Relaxed structures: Hf3PtS8

In Hf3PtS8, one S atom in 24 (site 3 of 4) was replaced by As or Bi. All runs used one cell of 36 atoms, in which the atoms and the lattice relaxed.

Hf3PtS8 (C2/m), relaxed in r2SCAN+D3(BJ):
{"group": "C2/m", "cell": {"a": 13.375, "b": 3.605, "c": 12.209, "beta": 118.68}, "sites": [["Hf", "2d", 0, 0.5, 0.5], ["Hf", "4i", 0.0009, 0, 0.7591], ["Pt", "2b", 0, 0.5, 0], ["S", "4i", 0.1179, 0, 0.1305], ["S", "4i", 0.1222, 0.5, 0.3923], ["S", "4i", 0.1236, 0, 0.6502], ["S", "4i", 0.1241, 0.5, 0.9068]]}

Hf3PtS8 (C2/m), relaxed in rVV10:
{"group": "C2/m", "cell": {"a": 13.349, "b": 3.651, "c": 12.365, "beta": 119.11}, "sites": [["Hf", "2d", 0, 0.5, 0.5], ["Hf", "4i", 0.0001, 0, 0.7586], ["Pt", "2b", 0, 0.5, 0], ["S", "4i", 0.1216, 0, 0.1332], ["S", "4i", 0.1246, 0.5, 0.3941], ["S", "4i", 0.1256, 0, 0.6512], ["S", "4i", 0.1263, 0.5, 0.9064]]}

As substituting for S (site 3 of 4) in Hf3PtS8 (C2/m), 1 in 24, spin-polarized, relaxed in r2SCAN+D3(BJ):
36
Lattice="6.655 -5.4329 -0.0568 -6.655 -5.4329 0.0568 -0.8848 5.4329 -10.7016" pbc="T T T"
S -3.091 -3.636 -9.686
S 3.564 -1.797 -9.743
S -3.167 0 -9.648
S -0.082 -5.433 -9.32
S -0.064 -1.816 -9.319
S -0.064 1.816 -9.319
Hf -2.285 -5.433 -8.078
Hf -2.319 -1.777 -8.148
Hf -2.319 1.777 -8.148
S 2.091 -3.623 -6.954
S 2.108 0 -6.977
S -4.564 -1.809 -6.897
S 5.143 -1.829 -6.573
S -1.512 -3.604 -6.516
S -1.526 0 -6.515
Hf 2.894 -5.433 -5.357
Hf 2.913 -1.823 -5.388
Hf -3.742 -3.61 -5.331
S -6.02 -3.645 -4.172
S 0.635 -1.788 -4.229
S 0.652 -5.433 -4.133
S 3.67 -3.613 -3.778
S -2.974 -5.433 -3.722
S -2.985 -1.82 -3.721
Hf 1.361 -7.326 -2.593
Hf -5.23 -5.433 -2.563
Hf 1.361 -3.54 -2.593
S -0.827 -7.232 -1.384
S -0.827 -3.634 -1.384
S -0.818 0 -1.4
As 2.369 -5.433 -0.982
S -4.468 -3.654 -0.952
S 2.187 -1.779 -1.008
Pt -0.016 -9.058 -0.006
Pt 0.041 -5.433 -0.008
Pt -0.016 -1.808 -0.006

As substituting for S (site 3 of 4) in Hf3PtS8 (C2/m), 1 in 24, spin-polarized, relaxed in rVV10:
36
Lattice="6.6385 -5.4972 -0.1012 -6.6385 -5.4972 0.1012 -0.8121 5.4972 -10.806" pbc="T T T"
S 3.592 -1.814 -9.853
S -3.047 -3.684 -9.752
S -3.138 0 -9.714
S -0.005 -5.497 -9.4
S 0.029 -1.835 -9.4
S 0.029 1.835 -9.4
Hf -2.256 -1.793 -8.215
Hf -2.256 1.793 -8.215
Hf -2.225 -5.497 -8.109
S 2.128 0 -7.058
S 2.112 -3.663 -7.044
S -4.526 -1.834 -6.943
S 5.202 -1.855 -6.656
S -1.437 -3.642 -6.555
S -1.452 0 -6.561
Hf 2.921 -5.497 -5.428
Hf 2.94 -1.853 -5.45
Hf -3.698 -3.644 -5.348
S 0.639 -1.813 -4.29
S 0.647 -5.497 -4.216
S -5.999 -3.684 -4.189
S 3.71 -3.663 -3.831
S -2.917 -5.497 -3.729
S -2.929 -1.835 -3.73
Hf 1.352 -7.394 -2.627
Hf -5.199 -5.497 -2.563
Hf 1.352 -3.6 -2.627
S -0.859 -7.313 -1.422
S -0.859 -3.682 -1.422
S -0.841 0 -1.44
As 2.454 -5.497 -1.02
S 2.219 -1.807 -1.047
S -4.419 -3.69 -0.946
Pt -0.019 -9.164 -0.015
Pt 0.054 -5.497 -0.022
Pt -0.019 -1.831 -0.015

Bi substituting for S (site 3 of 4) in Hf3PtS8 (C2/m), 1 in 24, spin-polarized, relaxed in r2SCAN+D3(BJ):
36
Lattice="6.805 -5.3963 0.0315 -6.805 -5.3963 -0.0315 -1.0489 5.3963 -10.8746" pbc="T T T"
Pt -1.103 0 -10.844
S -3.183 -3.629 -9.81
S 3.622 -1.768 -9.778
S -3.486 0 -9.737
S -0.207 -5.396 -9.512
S -0.236 -1.792 -9.487
S -0.236 1.792 -9.487
Hf -2.498 -1.735 -8.31
Hf -2.498 1.735 -8.31
Hf -2.365 -5.396 -8.151
S 2.069 -3.576 -7.008
S -4.736 -1.82 -7.04
S 2.145 0 -7.039
S -1.675 0 -6.655
S -1.643 -3.545 -6.624
S 5.162 -1.851 -6.593
Hf -3.885 -3.575 -5.462
Hf -3.925 0 -5.463
Hf 2.92 -1.821 -5.431
S 0.564 -5.396 -4.3
S -6.19 -3.652 -4.319
S 0.615 -1.744 -4.287
S -3.113 -5.396 -3.833
S 3.624 -3.617 -3.811
S -3.181 -1.779 -3.842
Hf 1.241 -7.23 -2.725
Hf -5.338 -5.396 -2.673
Hf 1.241 -3.562 -2.725
S -0.863 -7.177 -1.377
S -0.863 -3.616 -1.377
S -0.784 0 -1.418
S -4.625 -3.531 -1.11
S 2.18 -1.866 -1.078
Bi 2.66 -5.396 -0.705
Pt 0.012 -8.988 -0.015
Pt 0.012 -1.804 -0.015

Bi substituting for S (site 3 of 4) in Hf3PtS8 (C2/m), 1 in 24, spin-polarized, relaxed in rVV10 (doubtful):
36
Lattice="6.7824 -5.4585 -0.0232 -6.7824 -5.4585 0.0232 -0.9577 5.4585 -10.9784" pbc="T T T"
Pt -1.016 0 -10.94
S -3.122 -3.672 -9.872
S 3.661 -1.786 -9.895
S -3.446 0 -9.8
S -0.095 -5.459 -9.572
S -0.125 -1.808 -9.548
S -0.125 1.808 -9.548
Hf -2.42 -1.748 -8.377
Hf -2.42 1.748 -8.377
Hf -2.278 -5.459 -8.199
S 2.092 -3.616 -7.105
S -4.691 -1.843 -7.082
S 2.174 0 -7.138
S -1.554 -3.582 -6.657
S 5.229 -1.876 -6.68
S -1.59 0 -6.691
Hf -3.816 -3.611 -5.497
Hf 2.966 -1.848 -5.521
Hf -3.863 0 -5.486
S 0.571 -5.459 -4.368
S 0.616 -1.753 -4.358
S -6.167 -3.705 -4.335
S 3.66 -3.66 -3.869
S -3.036 -5.459 -3.84
S -3.122 -1.799 -3.846
Hf 1.226 -7.331 -2.789
Hf 1.226 -3.586 -2.789
Hf -5.28 -5.459 -2.691
S -0.886 -7.258 -1.406
S -0.886 -3.66 -1.406
S -0.781 0 -1.449
S -4.571 -3.566 -1.079
S 2.212 -1.892 -1.102
Bi 2.694 -5.459 -0.759
Pt 0.016 -9.091 -0.007
Pt 0.016 -1.826 -0.007
